Crystal record: AuAlSe2 (P3m1)

This crystal was built from AuGaTe2 (P3m1; itself made from CdSe by substitution) by replacing Te by Se, then replacing Ga by Al.

How was it computed?
We optimised the atoms and lattice with plane-wave PBE in Quantum ESPRESSO, keeping the symmetry. For comparison we relaxed it with the machine-learned potential MACE-MPA-0.

Computing times, on virtual CPUs of a shared server
Method | k-points | One run
PBE (Quantum ESPRESSO) | 9×9×5 | 2 min on 4 CPUs
r2SCAN (VASP) | 9×9×5 | not given
MACE-MPA-0 | n/a | under 1 s on 1 CPU
One run is the wall time to compute the 4-atom cell from scratch, at fixed geometry with those k-points, plus any analysis of its bands, orbitals and charges, which differs between methods.

A machine-learned potential finds that this structure, once disturbed, distorts and gains at least 84 meV per atom. The density of states is a broadened average over interpolated bands, and can be 20% or more from the value at the Fermi level itself. The Fermi velocity is from interpolated bands, which at times puts it 10 to 20% too low.

Where are the atoms?
Trigonal, P3m1 (No. 156), with a = 4.239 Å, c = 6.849 Å
Al 1a (0, 0, 0.029)
Se 1b (1/3, 2/3, 0.896), 1a (0, 0, 0.380)
Au 1b (1/3, 2/3, 0.448)

What is known of its stability?
At 0 K, MACE-MPA-0 finds it unstable, with imaginary vibration in a supercell of 16 atoms (down to 27i cm⁻¹).

What does the calculation predict?
Property | Method and value
Formation energy (eV/atom) | PBE gives −0.335, MACE-MPA-0 gives −0.350
Volume per atom (Å³) | PBE gives 26.65, MACE-MPA-0 gives 25.53
Bulk modulus (GPa) | MACE-MPA-0 gives 47
Density of states at E_F (states/eV per atom) | PBE gives 0.18
Mean Fermi velocity (10⁵ m/s) | PBE gives 3.4

It has no band gap in PBE.